BaFe2HfO6 (R-3c)

The starting structure is that of BaB2HfO6 (R3c), with B replaced by Fe.

VASP relaxed the atoms and the lattice in PBE+U, with PBE PAW potentials (O, Fe_pv, Ba_sv_GW, Hf_pv), a 520 eV cutoff, Gaussian smearing of 0.05 eV, U = 5.3 eV on Fe d and 5×5×5 k-points along the computed cell's own vectors. r2SCAN was run once at that geometry, with no U, from the same starting spins. The spins are collinear and spin–orbit coupling is left out, so no moment has an orbital part. An atom's moment is the part within a sphere round it, so the atoms' moments needn't add up to the cell's. In a test, such moments on V to Ni lay typically 0.2 to 0.4 μB from measured ordered moments. In a test, a search of spin orders like the one below ended with antiparallel spins for three in four known antiferromagnets, and with parallel ones for seven in eight ferromagnets.

Computing times, on virtual CPUs of a shared Intel Xeon server
Method | k-points | Work | Runs | Total CPU time
PBE+U (VASP) | 5×5×5 | 1 cell of 20 atoms, relaxed | 6 | 3.5 h
r2SCAN (VASP) | 5×5×5 | 1 cell of 20 atoms, fixed geometry | 1 | 51 min
A total includes any relaxation, mostly from another method's geometry, and further runs for band edges, spin states, other properties or references, whose cells and meshes can differ.

The atoms moved far, or the cell changed much in shape, as it relaxed. So its bonds may not be those of the starting structure. The PBE+U formation energy is against the pure elements, each relaxed by the same method but with no U on Fe. It includes the fitted corrections of Wang et al. (2021) that the Materials Project uses: −0.687 eV for each O and −2.256 eV for each Fe. In a test on known compounds, such values lay typically 0.05 eV per atom from measured enthalpies, and over 0.18 in one case of ten. It doesn't show whether the crystal is stable against other compounds.

The crystal is trigonal (R-3c). Its 20-atom cell in fractional coordinates:
a, b, c = 5.348, 5.348, 12.947 Å; α, β, γ = 90°, 101.92°, 120°
O 0.4371 0.0565 0.1691
O 0.1126 0.3806 0.1691
O 0.7885 0.732 0.1691
O 0.4371 0.8806 0.6691
O 0.7885 0.5565 0.6691
O 0.1126 0.232 0.6691
O 0.2164 0.7705 0.3383
O 0.5678 0.4459 0.3383
O 0.8923 0.1218 0.3383
O 0.2164 0.9459 0.8383
O 0.8923 0.2705 0.8383
O 0.5678 0.6218 0.8383
Fe 0.8249 0.4124 0.2373
Fe 0.8249 0.9124 0.7373
Fe 0.1801 0.09 0.2701
Fe 0.1801 0.59 0.7701
Ba 0.0025 0.5012 0.5037
Ba 0.0025 0.0012 0.0037
Hf 0.5025 0.2512 0.7537
Hf 0.5025 0.7512 0.2537

Spin moments in μB, in the same order of atoms:
PBE+U: 0.03 0.03 0.03 0.03 0.03 0.03 −0.03 −0.03 −0.03 −0.03 −0.03 −0.03 4.25 4.25 −4.25 −4.25 0.00 0.00 0.00 0.00
r2SCAN: 0.04 0.04 0.04 0.04 0.04 0.04 −0.04 −0.04 −0.04 −0.04 −0.04 −0.04 4.07 4.07 −4.07 −4.07 0.00 0.00 0.00 0.00

Net spin moment of the 20-atom cell: PBE+U gives 0.00 μB, r2SCAN gives 0.00 μB
Formation energy: PBE+U gives −2.698 eV/atom
Volume: PBE+U gives 15.57 Å³ per atom

In PBE+U the state given has antiparallel spins that cancel, and a gap at the computed k-points. Its spins started with sizes of 5 μB on Fe. The crystal was first relaxed from a start with parallel spins, and two other patterns of signs were then tried at that geometry. The lower lay 22 meV per atom of Fe below the first state, so it was relaxed in its turn and is the one given. The first had parallel spins, with a net moment of 20.00 μB for this cell. An order that wasn't tried may lie lower. The relaxation kept the symmetry of the atoms and their starting spins. Any distortions of under 0.02 Å were then averaged out. The crystal started in the space group R3c and ended in R-3c. That change may belong to this one state at 0 K, and need not be seen in a sample.